Relaxed structures: MnO2

Films of MnO2 with (001) faces were cut to different thicknesses. Each has the bulk's composition, and bare surfaces. The in-plane lattice was held at the bulk's, and all atoms relaxed.

The (001) surface of MnO2 (Pnma), 4.6 Å film, spin-polarized, not the ground state, relaxed in PBEsol (VASP):
12
Lattice="8.9534 0 0 0 2.8404 0 0 0 17.3354" pbc="T T F"
O 0.211 0.71 6.533
O 6.835 2.13 7.103
Mn 1.126 2.13 7.377
Mn 7.682 0.71 7.812
O 2.203 0.71 7.918
O 8.804 2.13 8.603
O 4.327 2.13 8.733
O 6.68 0.71 9.417
Mn 3.205 0.71 9.524
Mn 5.602 2.13 9.959
O 2.358 2.13 10.232
O 4.688 0.71 10.802

The (001) surface of MnO2 (Pnma), 7.0 Å film, spin-polarized, not the ground state, relaxed in PBEsol (VASP):
18
Lattice="8.9534 0 0 0 2.8404 0 0 0 19.657" pbc="T T F"
O 0.217 0.71 6.542
O 6.823 2.13 7.045
Mn 1.119 2.13 7.396
Mn 7.642 0.71 7.78
O 2.205 0.71 7.949
O 8.764 2.13 8.582
O 4.326 2.13 8.803
O 6.625 0.71 9.381
Mn 3.291 0.71 9.523
Mn 5.662 2.13 10.134
O 2.329 2.13 10.276
O 4.628 0.71 10.854
O 0.19 0.71 11.075
O 6.749 2.13 11.708
Mn 1.311 2.13 11.877
Mn 7.834 0.71 12.261
O 2.13 0.71 12.612
O 8.736 2.13 13.114

The (001) surface of MnO2 (Pnma), 9.3 Å film, spin-polarized, not the ground state, relaxed in PBEsol (VASP):
24
Lattice="8.9534 0 0 0 2.8404 0 0 0 21.9785" pbc="T T F"
O 0.237 0.71 6.538
O 6.839 2.13 7.022
Mn 1.13 2.13 7.399
Mn 7.651 0.71 7.764
O 2.21 0.71 7.964
O 8.767 2.13 8.576
O 4.321 2.13 8.818
O 6.623 0.71 9.352
Mn 3.29 0.71 9.54
Mn 5.685 2.13 10.127
O 2.319 2.13 10.296
O 4.648 0.71 10.849
O 0.171 0.71 11.129
O 6.796 2.13 11.682
Mn 1.208 2.13 11.851
Mn 7.767 0.71 12.438
O 2.147 0.71 12.627
O 8.798 2.13 13.16
O 4.29 2.13 13.403
O 6.686 0.71 14.015
Mn 3.174 0.71 14.215
Mn 5.607 2.13 14.58
O 2.362 2.13 14.957
O 4.714 0.71 15.441
